NaLi2O3 (R32)

NaLi2O3 was derived from LiO (P-6m2) by replacing 33.3% of the Li by Na in an ordered pattern.

Method
Our DFT code relaxed the cell in r2SCAN, with our DFT code's soft PAW datasets, plane waves to 500 eV, Gaussian smearing of 0.02 eV. A copy was also relaxed with the hybrid HSE06 (VASP) and PBEsol (our DFT code).

Computing times, on virtual CPUs of a shared AMD EPYC server
Method | k-points | One run
r2SCAN (our DFT code) | 6×6×6 | 33 s on 1 CPU
PBEsol (our DFT code) | 6×6×6 | 22 s on 1 CPU
r2SCAN+D3(BJ)-ATM (our DFT code) | 6×6×6 | 17 s on 1 CPU
HSE06 (VASP) | 3×3×3 | not given
RPA@r2SCAN (VASP) | n/a | not given
One run is the wall time to compute the 12-atom cell from scratch, at fixed geometry with those k-points, plus any analysis of its bands, orbitals and charges, which differs between methods. Semilocal runs correct the energies, forces and stresses of HSE06 (VASP) for a coarse k-mesh, and a single run's time leaves them out. The RPA's time for a cell covers about twenty starts of its program, on the primitive cell and several k-meshes, which count as one run.

A machine-learned potential finds that this structure, once disturbed, distorts and gains at least 77 meV per atom. The HSE06 k-mesh is coarse, which can put its gap about 0.05 eV off.

Properties
Property | r2SCAN | HSE06 | PBEsol
Band gap (eV) | 2.40 | 4.06 | 1.82
Formation energy (eV/atom) | −1.273 | −1.201 | −1.194
Volume per atom (Å³) | 10.09 | 10.29 | 10.14
Mean static permittivity | 18.8 | n/a | 24.8
Harmonic-mean electron mass (m_e) | 0.693 | 0.690 | 0.710
Harmonic-mean hole mass (m_e) | 2.30 | 2.29 | 2.27

In r2SCAN the gap is indirect; the valence edge is mainly O p; the conduction edge is mainly O p and Li s. The cohesive energies that follow leave out zero-point motion and spin-orbit coupling. Auxiliary-field quantum Monte Carlo (AFQMC, in our DFT code with VASP) gives a cohesive energy of 3.42 ± 0.07 eV/atom at the r2SCAN geometry, while PBEsol gives 3.63, r2SCAN gives 3.37, Hartree-Fock gives 1.71 and the RPA on Hartree-Fock's orbitals gives 3.02.

Stability
At 0 K, r2SCAN finds no imaginary vibration at the zone centre, though PBEsol finds it unstable against strain. The RPA's numerical error is about 5 meV per atom in a crystal with a clear gap and 15 in one without, or at times three times that, so it doesn't resolve smaller differences. In RPA@r2SCAN (VASP), at the r2SCAN geometry, this crystal's formation energy from the elements is −1.366 eV/atom.

Structure
data_NaLi2O3
_symmetry_space_group_name_H-M 'R32'
_symmetry_Int_Tables_number 155
_cell_length_a 5.906
_cell_length_b 5.906
_cell_length_c 12.022
_cell_angle_alpha 90
_cell_angle_beta 90
_cell_angle_gamma 120
loop_
_atom_site_label
_atom_site_fract_x
_atom_site_fract_y
_atom_site_fract_z
Na1 0 0 0.3438
Li1 0 0 0
Li2 0 0.3766 0.5
O1 0.3034 0.3 0.064

Na has 6 O at 2.18 to 2.24 Å.